Relaxed structures: Sc6SiSe5

Films of Sc6SiSe5 with (010) faces were cut to different thicknesses. Each has the bulk's composition, and bare surfaces. Indices refer to the conventional cell of the ordered crystal (C2/m). On the cubic axes of the simpler crystal in which Si and Se aren't told apart, (010) is of the type {110}. The in-plane lattice was held at the bulk's, and all atoms relaxed.

Sc6SiSe5 (C2/m), relaxed in PBEsol:
{"group": "C2/m", "cell": {"a": 6.609, "b": 11.465, "c": 6.627, "beta": 109.44}, "sites": [["Sc", "4i", 0.2387, 0, 0.7592], ["Sc", "8j", 0.2398, 0.1597, 0.2408], ["Se", "2d", 0, 0.5, 0.5], ["Se", "4g", 0, 0.3338, 0], ["Se", "4h", 0, 0.1704, 0.5], ["Si", "2a", 0, 0, 0]]}

Sc6SiSe5 (C2/m), relaxed in r2SCAN+D3(BJ)-ATM:
{"group": "C2/m", "cell": {"a": 6.664, "b": 11.559, "c": 6.68, "beta": 109.46}, "sites": [["Sc", "4i", 0.2362, 0, 0.7614], ["Sc", "8j", 0.2378, 0.158, 0.2393], ["Se", "2d", 0, 0.5, 0.5], ["Se", "4g", 0, 0.3337, 0], ["Se", "4h", 0, 0.1706, 0.5], ["Si", "2a", 0, 0, 0]]}

The (010) surface of Sc6SiSe5 (C2/m), 5.7 Å film, relaxed in r2SCAN:
12
Lattice="6.7129 -0.0045 0 -2.2279 6.3159 0 0 0 16.9046" pbc="T T F"
Se 0 0 6.445
Se 2.242 3.156 6.446
Sc 4.516 1.629 6.77
Sc -0.031 4.683 6.77
Se 3.356 -0.002 8.452
Sc 1.058 1.622 8.452
Si -1.114 3.158 8.452
Sc 3.427 4.689 8.452
Sc 4.516 1.629 10.134
Sc -0.031 4.683 10.134
Se 0 0 10.459
Se 2.242 3.156 10.458

The (010) surface of Sc6SiSe5 (C2/m), 5.7 Å film, relaxed in PBEsol:
12
Lattice="6.6264 -0.0024 0 -2.1972 6.2335 0 0 0 16.9046" pbc="T T F"
Se 0 0 6.455
Se 2.215 3.116 6.455
Sc 4.445 1.59 6.77
Sc -0.016 4.641 6.77
Se 3.313 -0.001 8.452
Sc 1.061 1.59 8.452
Si -1.099 3.117 8.452
Sc 3.368 4.641 8.452
Sc 4.445 1.59 10.135
Sc -0.016 4.641 10.135
Se 0 0 10.45
Se 2.215 3.116 10.449

The (010) surface of Sc6SiSe5 (C2/m), 11.5 Å film, relaxed in r2SCAN:
24
Lattice="6.7129 -0.0045 0 -2.2279 6.3159 0 0 0 22.6354" pbc="T T F"
Se 0 0 6.361
Se 2.242 3.156 6.365
Sc 4.528 1.642 6.766
Sc -0.043 4.67 6.766
Sc 1.033 1.644 8.309
Sc 3.452 4.667 8.309
Se 3.356 -0.002 8.439
Si -1.114 3.158 8.469
Se 0 0 10.308
Sc 4.522 1.657 10.278
Sc -0.037 4.654 10.278
Se 2.242 3.156 10.362
Se 3.356 -0.002 12.274
Se -1.114 3.158 12.327
Sc 1.077 1.496 12.358
Sc 3.408 4.815 12.358
Si 0 0 14.166
Se 2.242 3.156 14.196
Sc 4.566 1.509 14.327
Sc -0.081 4.802 14.327
Sc 1.071 1.512 15.87
Sc 3.414 4.8 15.87
Se 3.356 -0.002 16.27
Se -1.114 3.158 16.274

The (010) surface of Sc6SiSe5 (C2/m), 11.5 Å film, relaxed in PBEsol:
24
Lattice="6.6264 -0.0024 0 -2.1972 6.2335 0 0 0 22.6354" pbc="T T F"
Se 0 0 6.41
Se 2.215 3.116 6.413
Sc 4.453 1.599 6.808
Sc -0.024 4.632 6.808
Sc 1.043 1.607 8.357
Sc 3.386 4.624 8.357
Se 3.313 -0.001 8.496
Si -1.099 3.117 8.504
Se 0 0 10.319
Sc 4.453 1.617 10.322
Sc -0.024 4.614 10.322
Se 2.215 3.116 10.363
Se 3.313 -0.001 12.272
Sc 1.074 1.498 12.314
Se -1.099 3.117 12.317
Sc 3.355 4.734 12.314
Si 0 0 14.131
Se 2.215 3.116 14.139
Sc 4.485 1.507 14.278
Sc -0.056 4.724 14.278
Sc 1.075 1.515 15.827
Sc 3.354 4.716 15.827
Se 3.313 -0.001 16.222
Se -1.099 3.117 16.225

The (010) surface of Sc6SiSe5 (C2/m), 17.2 Å film, relaxed in r2SCAN:
36
Lattice="6.7129 -0.0045 0 -2.2279 6.3159 0 0 0 28.3663" pbc="T T F"
Se 0 0 6.33
Se 2.242 3.156 6.33
Sc 4.529 1.645 6.73
Sc -0.044 4.667 6.73
Sc 1.032 1.646 8.269
Sc 3.453 4.666 8.269
Se 3.356 -0.002 8.395
Si -1.114 3.158 8.428
Sc 4.521 1.66 10.234
Sc -0.036 4.652 10.234
Se 0 0 10.288
Se 2.242 3.156 10.337
Se 3.356 -0.002 12.212
Sc 1.074 1.5 12.339
Se -1.114 3.158 12.263
Sc 3.411 4.811 12.339
Si 0 0 14.183
Sc 4.59 1.489 14.183
Se 2.242 3.156 14.183
Sc -0.105 4.823 14.183
Sc 1.074 1.5 16.028
Sc 3.411 4.811 16.028
Se -1.114 3.158 16.104
Se 3.356 -0.002 16.154
Se 2.242 3.156 18.029
Se 0 0 18.079
Sc 4.521 1.66 18.132
Sc -0.036 4.652 18.132
Si -1.114 3.158 19.938
Se 3.356 -0.002 19.971
Sc 1.032 1.646 20.097
Sc 3.453 4.666 20.097
Sc 4.529 1.645 21.636
Sc -0.044 4.667 21.636
Se 0 0 22.036
Se 2.242 3.156 22.036

The (010) surface of Sc6SiSe5 (C2/m), 17.2 Å film, relaxed in PBEsol:
36
Lattice="6.6264 -0.0024 0 -2.1972 6.2335 0 0 0 28.3663" pbc="T T F"
Se 0 0 6.418
Se 2.215 3.116 6.418
Sc 4.454 1.602 6.81
Sc -0.025 4.629 6.81
Sc 1.042 1.608 8.358
Sc 3.387 4.624 8.358
Se 3.313 -0.001 8.488
Si -1.099 3.117 8.5
Se 0 0 10.334
Sc 4.452 1.617 10.311
Sc -0.023 4.614 10.311
Se 2.215 3.116 10.383
Se 3.313 -0.001 12.245
Sc 1.068 1.495 12.339
Se -1.099 3.117 12.287
Sc 3.361 4.736 12.339
Si 0 0 14.183
Sc 4.507 1.488 14.183
Se 2.215 3.116 14.183
Sc -0.078 4.743 14.183
Sc 1.068 1.495 16.027
Sc 3.361 4.736 16.027
Se 3.313 -0.001 16.121
Se -1.099 3.117 16.08
Se 0 0 18.032
Se 2.215 3.116 17.983
Sc 4.452 1.617 18.055
Sc -0.023 4.614 18.055
Se 3.313 -0.001 19.878
Si -1.099 3.117 19.866
Sc 1.042 1.608 20.008
Sc 3.387 4.624 20.008
Sc 4.454 1.602 21.557
Sc -0.025 4.629 21.557
Se 0 0 21.948
Se 2.215 3.116 21.949

The (010) surface of Sc6SiSe5 (C2/m), 17.2 Å film, relaxed in r2SCAN+D3(BJ)-ATM:
36
Lattice="6.68 -0.0043 0 -2.2168 6.2848 0 0 0 28.3663" pbc="T T F"
Se 0 0 6.356
Se 2.232 3.14 6.355
Sc 4.505 1.635 6.755
Sc -0.042 4.645 6.755
Sc 1.032 1.635 8.3
Sc 3.431 4.646 8.3
Se 3.34 -0.002 8.423
Si -1.108 3.142 8.455
Se 0 0 10.305
Sc 4.497 1.648 10.258
Sc -0.034 4.633 10.258
Se 2.232 3.14 10.356
Se 3.34 -0.002 12.221
Sc 1.07 1.496 12.343
Se -1.108 3.142 12.272
Sc 3.393 4.785 12.343
Si 0 0 14.183
Sc 4.562 1.484 14.183
Se 2.232 3.14 14.183
Sc -0.099 4.796 14.183
Sc 1.07 1.496 16.023
Sc 3.393 4.785 16.023
Se 3.34 -0.002 16.145
Se -1.108 3.142 16.094
Se 2.232 3.14 18.01
Se 0 0 18.061
Sc 4.497 1.648 18.109
Sc -0.034 4.633 18.109
Se 3.34 -0.002 19.943
Si -1.108 3.142 19.911
Sc 1.032 1.635 20.066
Sc 3.431 4.646 20.066
Sc 4.505 1.635 21.611
Sc -0.042 4.645 21.611
Se 0 0 22.011
Se 2.232 3.14 22.011
